Crystal record: Ba2SrTiAl2O9 (P-3m1)

Ba2SrTiAl2O9 was modelled from Sr3TiAl2O9 (P-3m1) by replacing 66.7% of the Sr by Ba in an ordered pattern.

How was it computed?
Our DFT code relaxed the cell in r2SCAN, with our DFT code's soft PAW datasets, plane waves to 500 eV, Gaussian smearing of 0.1 eV. A copy was also relaxed with the hybrid HSE06 (our DFT code).

Computing times, on virtual CPUs of a shared AMD EPYC server
Method | k-points | One run
r2SCAN (our DFT code) | 7×7×5 | 1.8 min on 1 CPU
SCAN (VASP) | 7×7×5 | not given
TASK (VASP) | 7×7×5 | not given
HSE06 (our DFT code) | 7×7×5 | 1.7 min on 12 CPUs
One run is the wall time to compute the 15-atom cell from scratch, at fixed geometry with those k-points, plus any analysis of its bands, orbitals and charges, which differs between methods.

r2SCAN tends to overstate a metal's moments. HSE06 tends to make a metal's bands too wide and its moments too large, so a GGA is often nearer to measurement. The density of states is a broadened average over interpolated bands, and can be 20% or more from the value at the Fermi level itself. The spins were started parallel, and another order may lie lower. A review of the runs doubts the spin moment per atom and density of states from PBEsol+U (VASP) and SCAN (VASP), as a missing or small moment may come from starting with too little spin, or none.

Where are the atoms?
The crystal is trigonal (P-3m1). Its primitive cell in POSCAR format:
Ba2SrTiAl2O9
1.0
-2.7663 -4.7913 0
5.5325 0 0
0 0 6.7532
O Al Ti Sr Ba
9 2 1 1 2
Direct
0.5 0 0
0 0.5 0
0.5 0.5 0
0.1669 0.8331 0.6732
0.8331 0.1669 0.3268
0.1669 0.3338 0.6732
0.8331 0.6662 0.3268
0.6662 0.8331 0.6732
0.3338 0.1669 0.3268
0.3333 0.6667 0.8377
0.6667 0.3333 0.1623
0 0 0.5
0 0 0
0.3333 0.6667 0.3325
0.6667 0.3333 0.6675

What is known of its stability?
At 0 K, r2SCAN finds no imaginary vibration at the zone centre, though the machine-learned potential MACE-MPA-0 finds it unstable, with imaginary vibration at the zone centre (down to 28i cm⁻¹). Its r2SCAN energy of mixing from Sr3TiAl2O9 and Ba3TiAl2O9 in the P-3m1 structure is +5 meV/atom.

What does the calculation predict?
Property | Method and value
Formation energy (eV/atom) | r2SCAN gives −2.991, HSE06 gives −2.732
Spin moment per atom (μB) | r2SCAN gives 0.13, HSE06 gives 0.13
Volume per atom (Å³) | r2SCAN gives 11.93, HSE06 gives 11.91
Density of states within 0.4 eV of E_F (states/eV per atom) | r2SCAN gives 0.48, HSE06 gives 0.20

It has no band gap in r2SCAN, and the states at the Fermi level are mainly O p. It has none in HSE06 either. In VASP, PBEsol converged to another spin state. SCAN in the program VASP disagrees on the density of states within 0.4 eV of E_F, giving 0.67 states/eV per atom. PBEsol+U in the program VASP disagrees on the density of states within 0.4 eV of E_F, giving 0.67 states/eV per atom.